Orthorhombic Ba2Fe3As4 from first principles

The starting structure is that of Ba2Cu3P4 (Ibam), with Cu replaced by Fe, and P replaced by As.

VASP relaxed the atoms and the lattice in PBE, with PBE PAW potentials (Fe_pv, As, Ba_sv_GW), a 520 eV cutoff, Gaussian smearing of 0.1 eV and 5×5×5 k-points along the computed cell's own vectors. The spins are collinear and spin–orbit coupling is left out, so no moment has an orbital part. An atom's moment is the part within a sphere round it, so the atoms' moments needn't add up to the cell's. In a test, such moments on V to Ni lay typically 0.2 to 0.4 μB from measured ordered moments. In a test, a search of spin orders like the one below ended with antiparallel spins for three in four known antiferromagnets, and with parallel ones for seven in eight ferromagnets.

Computing times, on virtual CPUs of a shared server
Method | k-points | Work | Runs | Total CPU time
PBE (VASP) | 5×5×5 | 1 cell of 18 atoms, relaxed | 14 | 41 h
A total includes any relaxation, mostly from another method's geometry, and further runs for band edges, spin states, other properties or references, whose cells and meshes can differ.

The atoms moved far, or the cell changed much in shape, as it relaxed. So its bonds may not be those of the starting structure. The PBE formation energy is against the pure elements, each relaxed by the same method, and has no fitted corrections. In a test on known compounds, such values lay typically 0.05 eV per atom from measured enthalpies, and over 0.18 in one case of ten. It doesn't show whether the crystal is stable against other compounds.

The crystal is orthorhombic (Ibam). Its 18-atom cell in extended XYZ format, in Å:
18
Lattice="-5.8753 6.215 2.8507 5.8753 -6.215 2.8507 5.8753 6.215 -2.8507" pbc="T T T"
Fe 5.875 0 1.425
Fe 0 6.215 1.425
Fe 0 8.99 1.425
Fe 0 3.44 1.425
Fe 5.875 2.775 1.425
Fe 5.875 -2.775 1.425
As -1.295 4.858 2.851
As 7.17 1.357 0
As 4.581 1.357 2.851
As 1.295 4.858 0
As 1.067 1.969 2.851
As 4.808 4.246 0
As 4.808 -4.246 2.851
As 1.067 10.461 0
Ba 2.62 1.485 0
Ba 3.255 4.73 2.851
Ba 2.62 -1.485 2.851
Ba 3.255 7.7 0

Spin moments in μB, in the same order of atoms:
PBE: 1.65 −1.65 1.96 1.96 −1.96 −1.96 0.00 0.00 0.00 0.00 0.00 0.00 0.00 0.00 0.00 0.00 0.00 0.00

Property | Method and value
Net spin moment of the 18-atom cell | PBE gives 0.00 μB
Formation energy | PBE gives −0.595 eV/atom
Volume | PBE gives 23.13 Å³ per atom

In PBE the state given has antiparallel spins that cancel, and no gap or one of under 0.1 eV. Its spins started with sizes of 3 μB on Fe. The crystal was first relaxed from a start with parallel spins, and two other patterns of signs were then tried at that geometry. The lower lay 9 meV per atom of Fe below the first state, so it was relaxed in its turn and is the one given. The first had antiparallel spins that don't cancel, with a net moment of 4.09 μB for this cell. So small a difference leaves the true order open. The relaxation kept the symmetry of the atoms and their starting spins. Any distortions of under 0.02 Å were then averaged out.